Crystal record: In2ClI (P4/mmm)

In2ClI was built from Tl2ClBr (P4/mmm; itself made from TlBr by substitution) by replacing Br by I, then replacing Tl by In.

Our DFT code relaxed the cell in r2SCAN, with our DFT code's soft PAW datasets, plane waves to 500 eV, Gaussian smearing of 0.02 eV. That geometry also served for the hybrid HSE06@PBE (GPAW). A copy was also relaxed with the machine-learned potential MACE-MPA-0 and PBE (GPAW).

Computing times, on virtual CPUs of a shared Intel Xeon (Granite Rapids) server
Method | k-points | One run
r2SCAN (our DFT code) | 6×6×4 | not given
r2SCAN (GPAW) | 6×6×4 | 2.4 min on 2 CPUs
PBE (GPAW) | 6×6×4 | 66 s on 2 CPUs
rSCAN (GPAW) | 6×6×4 | 3.3 min on 2 CPUs
HSE06@PBE (GPAW) | 3×3×2 | 42 s on 1 CPU
MACE-MPA-0 | n/a | under 1 s on 1 CPU
One run is the wall time to compute the 4-atom cell from scratch, at fixed geometry with those k-points, plus any analysis of its bands, orbitals and charges, which differs between methods.

A machine-learned potential finds that this structure, once disturbed, distorts and gains at least 34 meV per atom. Spin-orbit coupling is left out of the properties listed below, though the crystal holds I. The formation energy's elemental references include the I2 molecule.

Property | r2SCAN | HSE06@PBE | MACE-MPA-0 | PBE
Band gap (eV) | 1.04 | 1.27 | n/a | 1.04
Formation energy (eV/atom) | −0.716 | n/a | −0.715 | −0.663
Volume per atom (Å³) | 38.35 | n/a | 39.62 | 39.52
Bulk modulus (GPa) | 17 | n/a | 18 | n/a
Harmonic-mean electron mass (m_e) | 0.365 | n/a | n/a | 0.378
Harmonic-mean hole mass (m_e) | 0.24 | n/a | n/a | 0.25

In r2SCAN the gap is direct; the valence edge is mainly In s and I p; the conduction edge is mainly In p.

At 0 K, r2SCAN finds it unstable, with imaginary vibration at the zone centre (down to 72i cm⁻¹).

The crystal is tetragonal (P4/mmm). Its primitive cell in extended XYZ format, in Å:
4
Lattice="4.7592 0 0 0 4.7592 0 0 0 6.772" pbc="T T T"
Cl 2.38 2.38 0
I 0 0 3.386
In 0 0 0
In 2.38 2.38 3.386